Relaxed structures: In3Al2As5

One point defect at a time was put into In3Al2As5: In-on-Al antisite (site 1 of 2); Al vacancy (site 2 of 2). The perfect cell has 40 atoms. Its lattice was held, and the atoms relaxed.

In3Al2As5 (R3m), relaxed in r2SCAN+rVV10:
{"group": "R3m", "cell": {"a": 4.18, "c": 51.322}, "sites": [["Al", "3a", 0, 0, 0.5521], ["Al", "3a", 0, 0, 0.9478], ["As", "3a", 0, 0, 0.2046], ["As", "3a", 0, 0, 0.3983], ["As", "3a", 0, 0, 0.6001], ["As", "3a", 0, 0, 0.8012], ["As", "3a", 0, 0, 0.9954], ["In", "3a", 0, 0, 0.1531], ["In", "3a", 0, 0, 0.3473], ["In", "3a", 0, 0, 0.7501]]}

A neutral In-on-Al antisite (site 1 of 2) in In3Al2As5 (R3m), 40-atom cell, relaxed in r2SCAN:
{"group": "R3m", "cell": {"a": 8.388, "c": 51.522}, "sites": [["Al", "3a", 0, 0, 0.5523], ["Al", "9b", 0.1668, 0.3337, 0.2811], ["Al", "9b", 0.1677, 0.3354, 0.8848], ["As", "3a", 0, 0, 0.1009], ["As", "3a", 0, 0, 0.2953], ["As", "3a", 0, 0, 0.5049], ["As", "3a", 0, 0, 0.7003], ["As", "3a", 0, 0, 0.8971], ["As", "9b", 0.0002, 0.5001, 0.8999], ["As", "9b", 0.0016, 0.5008, 0.102], ["As", "9b", 0.0151, 0.5076, 0.2965], ["As", "9b", 0.1671, 0.3342, 0.032], ["As", "9b", 0.1678, 0.3357, 0.8374], ["In", "3a", 0, 0, 0.1517], ["In", "3a", 0, 0, 0.3466], ["In", "3a", 0, 0, 0.751], ["In", "3a", 0, 0, 0.948], ["In", "9b", 0.0008, 0.5004, 0.1529], ["In", "9b", 0.0031, 0.5015, 0.3476], ["In", "9b", 0.1673, 0.3345, 0.083]]}

A neutral In-on-Al antisite (site 1 of 2) in In3Al2As5 (R3m), 40-atom cell, relaxed in PBEsol:
{"group": "R3m", "cell": {"a": 8.372, "c": 51.335}, "sites": [["Al", "3a", 0, 0, 0.5524], ["Al", "9b", 0.1667, 0.3334, 0.2812], ["Al", "9b", 0.1678, 0.3356, 0.8849], ["As", "3a", 0, 0, 0.1008], ["As", "3a", 0, 0, 0.2953], ["As", "3a", 0, 0, 0.5048], ["As", "3a", 0, 0, 0.7003], ["As", "3a", 0, 0, 0.897], ["As", "9b", 0.0003, 0.5001, 0.8998], ["As", "9b", 0.0017, 0.5008, 0.1019], ["As", "9b", 0.0146, 0.5073, 0.2965], ["As", "9b", 0.1671, 0.3342, 0.032], ["As", "9b", 0.1679, 0.3358, 0.8373], ["In", "3a", 0, 0, 0.1516], ["In", "3a", 0, 0, 0.3466], ["In", "3a", 0, 0, 0.7511], ["In", "3a", 0, 0, 0.948], ["In", "9b", 0.0008, 0.5004, 0.1529], ["In", "9b", 0.003, 0.5015, 0.3477], ["In", "9b", 0.1673, 0.3346, 0.083]]}

A neutral In-on-Al antisite (site 1 of 2) in In3Al2As5 (R3m), 40-atom cell, relaxed in r2SCAN+rVV10:
{"group": "R3m", "cell": {"a": 8.36, "c": 51.322}, "sites": [["Al", "3a", 0, 0, 0.5523], ["Al", "9b", 0.1667, 0.3335, 0.2812], ["Al", "9b", 0.1677, 0.3355, 0.8848], ["As", "3a", 0, 0, 0.1008], ["As", "3a", 0, 0, 0.2953], ["As", "3a", 0, 0, 0.5049], ["As", "3a", 0, 0, 0.7003], ["As", "3a", 0, 0, 0.897], ["As", "9b", 0.0003, 0.5001, 0.8999], ["As", "9b", 0.0018, 0.5009, 0.102], ["As", "9b", 0.0151, 0.5076, 0.2965], ["As", "9b", 0.1671, 0.3341, 0.032], ["As", "9b", 0.1679, 0.3358, 0.8374], ["In", "3a", 0, 0, 0.1516], ["In", "3a", 0, 0, 0.3466], ["In", "3a", 0, 0, 0.7511], ["In", "3a", 0, 0, 0.9481], ["In", "9b", 0.0008, 0.5004, 0.1529], ["In", "9b", 0.0032, 0.5016, 0.3476], ["In", "9b", 0.1673, 0.3346, 0.083]]}

A neutral Al vacancy (site 2 of 2) in In3Al2As5 (R3m), 40-atom cell, relaxed in r2SCAN:
{"group": "R3m", "cell": {"a": 8.388, "c": 51.522}, "sites": [["Al", "3a", 0, 0, 0.4466], ["Al", "9b", 0.0039, 0.502, 0.0496], ["Al", "9b", 0.1679, 0.3358, 0.7802], ["As", "3a", 0, 0, 0.0471], ["As", "3a", 0, 0, 0.1987], ["As", "3a", 0, 0, 0.3987], ["As", "3a", 0, 0, 0.601], ["As", "3a", 0, 0, 0.7935], ["As", "9b", 0.0003, 0.5002, 0.1974], ["As", "9b", 0.0014, 0.5007, 0.3987], ["As", "9b", 0.0039, 0.502, 0.6011], ["As", "9b", 0.0074, 0.5037, 0.0024], ["As", "9b", 0.1667, 0.3334, 0.1276], ["In", "3a", 0, 0, 0.2508], ["In", "3a", 0, 0, 0.6527], ["In", "3a", 0, 0, 0.8456], ["In", "9b", 0.0004, 0.5002, 0.2486], ["In", "9b", 0.0025, 0.5012, 0.846], ["In", "9b", 0.0395, 0.5197, 0.6527]]}

A neutral Al vacancy (site 2 of 2) in In3Al2As5 (R3m), 40-atom cell, relaxed in PBEsol:
{"group": "R3m", "cell": {"a": 8.372, "c": 51.335}, "sites": [["Al", "3a", 0, 0, 0.4467], ["Al", "9b", 0.0033, 0.5016, 0.0496], ["Al", "9b", 0.1684, 0.3369, 0.78], ["As", "3a", 0, 0, 0.0457], ["As", "3a", 0, 0, 0.1994], ["As", "3a", 0, 0, 0.3987], ["As", "3a", 0, 0, 0.6009], ["As", "3a", 0, 0, 0.793], ["As", "9b", 0.0001, 0.5, 0.7944], ["As", "9b", 0.0055, 0.5027, 0.6015], ["As", "9b", 0.0079, 0.504, 0.0022], ["As", "9b", 0.1667, 0.3335, 0.5307], ["As", "9b", 0.1671, 0.3342, 0.7316], ["In", "3a", 0, 0, 0.2516], ["In", "3a", 0, 0, 0.6527], ["In", "3a", 0, 0, 0.8453], ["In", "9b", 0.0002, 0.5001, 0.2486], ["In", "9b", 0.0036, 0.5018, 0.8461], ["In", "9b", 0.0415, 0.5208, 0.6532]]}

A neutral Al vacancy (site 2 of 2) in In3Al2As5 (R3m), 40-atom cell, relaxed in r2SCAN+rVV10:
{"group": "R3m", "cell": {"a": 8.36, "c": 51.322}, "sites": [["Al", "3a", 0, 0, 0.4467], ["Al", "9b", 0.0039, 0.502, 0.0495], ["Al", "9b", 0.168, 0.3361, 0.7802], ["As", "3a", 0, 0, 0.0466], ["As", "3a", 0, 0, 0.1991], ["As", "3a", 0, 0, 0.3987], ["As", "3a", 0, 0, 0.601], ["As", "3a", 0, 0, 0.7934], ["As", "9b", 0.0001, 0.5, 0.7943], ["As", "9b", 0.0002, 0.5001, 0.1974], ["As", "9b", 0.0009, 0.5005, 0.3986], ["As", "9b", 0.0046, 0.5023, 0.6013], ["As", "9b", 0.0082, 0.5041, 0.0022], ["In", "3a", 0, 0, 0.2512], ["In", "3a", 0, 0, 0.6527], ["In", "3a", 0, 0, 0.8455], ["In", "9b", 0.0005, 0.5002, 0.2486], ["In", "9b", 0.0031, 0.5015, 0.846], ["In", "9b", 0.0424, 0.5212, 0.6529]]}
